Relaxed structures: TaMnFe4

The amount of Hf in TaMnFe4 was varied, by putting it in place of one Ta atom in cells of 36 and 24 atoms. In each cell the atoms and the lattice relaxed.

TaMnFe4 (P63mc), spin-polarized, relaxed in r2SCAN (VASP) (doubtful):
{"group": "P6_3mc", "cell": {"a": 4.798, "c": 7.817}, "sites": [["Fe", "2a", 0, 0, 0.498], ["Fe", "6c", 0.1693, 0.3386, 0.2501], ["Mn", "2b", "1/3", "2/3", 0.9387], ["Ta", "2b", "1/3", "2/3", 0.5629]]}

Hf substituting for Ta in TaMnFe4 (P63mc), 16.7% Hf, spin-polarized, relaxed in PBEsol (VASP):
{"group": "P31m", "cell": {"a": 8.085, "c": 7.585}, "sites": [["Fe", "3c", 0, 0.4968, 0.7506], ["Fe", "3c", 0, 0.6644, 0.0056], ["Fe", "3c", 0, 0.6661, 0.505], ["Fe", "3c", 0, 0.8361, 0.2531], ["Fe", "6d", 0.1648, 0.3362, 0.7495], ["Fe", "6d", 0.1702, 0.6669, 0.2511], ["Hf", "1a", 0, 0, 0.9352], ["Mn", "1a", 0, 0, 0.5562], ["Mn", "2b", "1/3", "2/3", 0.5559], ["Mn", "3c", 0, 0.3351, 0.0586], ["Ta", "2b", "1/3", "2/3", 0.9346], ["Ta", "3c", 0, 0.3335, 0.4351]]}

Hf substituting for Ta in TaMnFe4 (P63mc), 25% Hf, spin-polarized, relaxed in PBEsol (VASP):
24
Lattice="4.6757 0 0 -2.3378 4.0493 0 0 0 15.1895" pbc="T T T"
Hf 2.338 1.35 0.487
Fe 0 1.374 1.924
Fe -1.148 3.362 1.924
Fe 1.148 3.362 1.924
Mn 2.338 1.35 3.404
Fe 0 0 3.787
Ta 0 2.7 4.311
Fe 1.192 0.688 5.704
Fe 3.484 0.688 5.704
Fe 2.338 2.673 5.704
Mn 0 2.7 7.165
Fe 0 0 7.559
Ta 2.338 1.35 8.094
Fe 0 1.377 9.478
Fe -1.145 3.361 9.478
Fe 1.145 3.361 9.478
Mn 2.338 1.35 10.943
Fe 0 0 11.33
Ta 0 2.7 11.861
Fe 1.189 0.687 13.248
Fe 3.486 0.687 13.248
Fe 2.338 2.676 13.248
Mn 0 2.7 14.721
Fe 0 0 15.141

Hf substituting for Ta in TaMnFe4 (P63mc), 25% Hf, spin-polarized, relaxed in r2SCAN (VASP) (doubtful):
24
Lattice="4.8101 0 0 -2.4051 4.1657 0 0 0 15.6793" pbc="T T T"
Hf 2.405 1.389 0.49
Fe 0 1.409 1.99
Fe -1.185 3.461 1.99
Fe 1.185 3.461 1.99
Mn 2.405 1.389 3.475
Fe 0 0 3.925
Ta 0 2.777 4.438
Fe 1.222 0.705 5.891
Fe 3.588 0.705 5.891
Fe 2.405 2.755 5.891
Mn 0 2.777 7.364
Fe 0 0 7.827
Ta 2.405 1.389 8.334
Fe 0 1.41 9.793
Fe -1.184 3.461 9.793
Fe 1.184 3.461 9.793
Mn 2.405 1.389 11.264
Fe 0 0 11.726
Ta 0 2.777 12.231
Fe 1.22 0.704 13.69
Fe 3.59 0.704 13.69
Fe 2.405 2.757 13.69
Mn 0 2.777 15.165
Fe 0 0 15.663
